Crystal record: HgSiCS (P3m1)

HgSiCS was modelled from CdSiCS (P3m1; itself made from GaN by substitution) by replacing Cd by Hg.

VASP relaxed the cell in PBEsol, with PBE PAW potentials (C, Si, S, Hg), a 520 eV cutoff, Gaussian smearing of 0.02 eV. That geometry also served for G0W0@PBE (VASP). A copy was also relaxed with the machine-learned potential MACE-MPA-0.

Computing times, on virtual CPUs of a shared server
Method | k-points | One run
PBEsol (VASP) | 10×10×5 | not given
r2SCAN (Quantum ESPRESSO) | 10×10×5 | 4.3 min on 1 CPU
HSE06@PBE (GPAW) | 6×6×3 | not given
G0W0@PBE (VASP) | 5×5×2 | not given
MACE-MPA-0 | n/a | under 1 s on 1 CPU
One run is the wall time to compute the 4-atom cell from scratch, at fixed geometry with those k-points, plus any analysis of its bands, orbitals and charges, which differs between methods.

The G0W0@PBE k-mesh misses a band edge, which was reached by a step of 0.56 eV along the PBEsol bands. Spin-orbit coupling is left out of the properties listed below, though the crystal holds Hg. The formation energy's elemental references include diamond-cubic C and the S8 molecule.

Method | Band gap (eV) | Formation energy (eV/atom) | Volume per atom (Å³) | Highest TO phonon at Γ (cm⁻¹)
PBEsol | 0.10 | 0.205 | 15.67 | 647
G0W0@PBE | 0.75 | n/a | n/a | n/a
MACE-MPA-0 | n/a | 0.257 | 16.55 | 582

The hybrid HSE06@PBE in the program GPAW disagrees on the band gap, giving 1.05 eV.

At 0 K, PBEsol finds it unstable against strain, though PBEsol in the program Quantum ESPRESSO finds no imaginary vibration at the zone centre. In PBEsol it is unstable against its elements.

The crystal is trigonal (P3m1). Its primitive cell in extended XYZ format, in Å:
4
Lattice="0 1.6645 -2.883 0 1.6645 2.883 6.5301 0 0" pbc="T T T"
C 5.888 0 0
Si 6.376 1.664 -0.961
S 1.983 1.664 -0.961
Hg 3.711 0 0

Si has 3 C at 1.98 and 1 S at 2.14 Å; Hg has 1 C at 2.18 and 3 S at 2.58 Å.